Relaxed structures: Hf3TiO8

In Hf3TiO8, every O atom was replaced by S or Se. Each began in the structure of Hf3TiO8, and the atoms and the lattice relaxed within its symmetry.

Hf3TiO8 (Pmm2), unstable to distortion according to a learned potential, relaxed in PBE:
{"group": "Pmm2", "cell": {"a": 3.54, "b": 7.154, "c": 5.296}, "sites": [["Hf", "1a", 0, 0, 0.9894], ["Hf", "2h", 0.5, 0.2474, 0.497], ["O", "1c", 0.5, 0, 0.2913], ["O", "1c", 0.5, 0, 0.7949], ["O", "1d", 0.5, 0.5, 0.3358], ["O", "1d", 0.5, 0.5, 0.8533], ["O", "2g", 0, 0.2474, 0.6866], ["O", "2g", 0, 0.26, 0.1773], ["Ti", "1b", 0, 0.5, 0.0134]]}
